Tetragonal Mg4CuSe5 from first principles

Mg4CuSe5 was derived from Mg4ZnO5 (I4/mmm; itself made from MgO by substitution) by replacing Zn by Cu, then replacing O by Se.

Method
The geometry is from PBEsol (VASP, 520 eV cutoff) under symmetry constraints. Values from the machine-learned potential SevenNet-0 follow a separate relaxation.

Computing times, on virtual CPUs of a shared server
Method | k-points | One run
PBEsol (VASP) | 9×9×9 | 3.8 min on 2 CPUs
r2SCAN (VASP) | 9×9×9 | 6 min on 6 CPUs
SevenNet-0 | n/a | under 1 s on 1 CPU
One run is the wall time to compute the 10-atom cell from scratch, at fixed geometry with those k-points, plus any analysis of its bands, orbitals and charges, which differs between methods.

A machine-learned potential finds that this structure, once disturbed, distorts and gains at least 12 meV per atom. The density of states is a broadened average over interpolated bands, and can be 20% or more from the value at the Fermi level itself.

Structure
data_Mg4CuSe5
_symmetry_space_group_name_H-M 'I4/mmm'
_symmetry_Int_Tables_number 139
_cell_length_a 3.803
_cell_length_b 3.803
_cell_length_c 26.875
_cell_angle_alpha 90
_cell_angle_beta 90
_cell_angle_gamma 90
loop_
_atom_site_label
_atom_site_fract_x
_atom_site_fract_y
_atom_site_fract_z
Se1 0 0 0.3006
Se2 0 0 0.0956
Se3 0 0 0.5
Mg1 0 0 0.402
Mg2 0 0 0.1982
Cu1 0 0 0

Stability
At 0 K, SevenNet-0 finds it unstable, with imaginary vibration at the zone centre (down to 62i cm⁻¹).

Properties
Formation energy (eV/atom): PBEsol gives −0.976, SevenNet-0 gives −0.942
Volume per atom (Å³): PBEsol gives 19.44, SevenNet-0 gives 20.36
Bulk modulus (GPa): SevenNet-0 gives 61
Density of states at E_F (states/eV per atom): PBEsol gives 0.32

It has no band gap in PBEsol, and the states at the Fermi level are mainly Se p and Cu d.